Computed properties of FePtNi2 (P3m1)

The starting structure is that of Ni (P6_3/mmc), with 1/4 of the Ni replaced by Fe and 1/4 of the Ni replaced by Pt in one ordered arrangement.

Quantum ESPRESSO relaxed the cell in PBE, with GBRV 1.5 ultrasoft PBE pseudopotentials, cutoffs of 45 Ry for the orbitals and 360 Ry for the density, and Gaussian smearing of 0.1 eV. A copy was also relaxed with the machine-learned potential MACE-MPA-0.

Computing times, on virtual CPUs of a shared server
Method | k-points | One run
PBE (Quantum ESPRESSO) | 16×16×5 | 3.6 min on 8 CPUs
r2SCAN (VASP) | 16×16×5 | not given
MACE-MPA-0 | n/a | under 1 s on 1 CPU
One run is the wall time to compute the 4-atom cell from scratch, at fixed geometry with those k-points, plus any analysis of its bands, orbitals and charges, which differs between methods.

The plasma energy is the unscreened one, from the bands' slopes on the Fermi surface, which was sampled on a fine grid of its own, and not on the k-mesh. It is not the plasmon's energy, which is shifted by transitions between bands. Among metals that have been measured, Drude fits to optical data mostly come within 10% of such values for simple and noble metals. They are up to about 40% lower for transition metals and their compounds, and lower still for strongly correlated ones. The mean over directions is a root mean square, and can be far from the value in any one direction: here the values in the basal plane and along c differ by a factor of up to 1.5. Spin-orbit coupling can matter with Pt: in tests on metals with 5d elements, it lowered the plasma energy by 5% typically and 17% at most. The spins were started parallel, and another order may lie lower.

The crystal is trigonal, P3m1 (No. 156), with a = 2.644 Å, c = 8.356 Å. Its sites are Fe 1c (2/3, 1/3, 0.889); Ni 1b (1/3, 2/3, 0.125), 1c (2/3, 1/3, 0.360); Pt 1b (1/3, 2/3, 0.626).

Method | Formation energy (eV/atom) | Spin moment per atom (μB) | Volume per atom (Å³) | Drude plasma energy (mean over directions), in eV
PBE | −0.007 | 1.12 | 12.65 | 5.57
MACE-MPA-0 | 0.003 | n/a | 12.79 | n/a

It has no band gap in PBE, and the states at the Fermi level are mainly Ni d.

At 0 K, MACE-MPA-0 finds no imaginary vibration in a supercell of 64 atoms.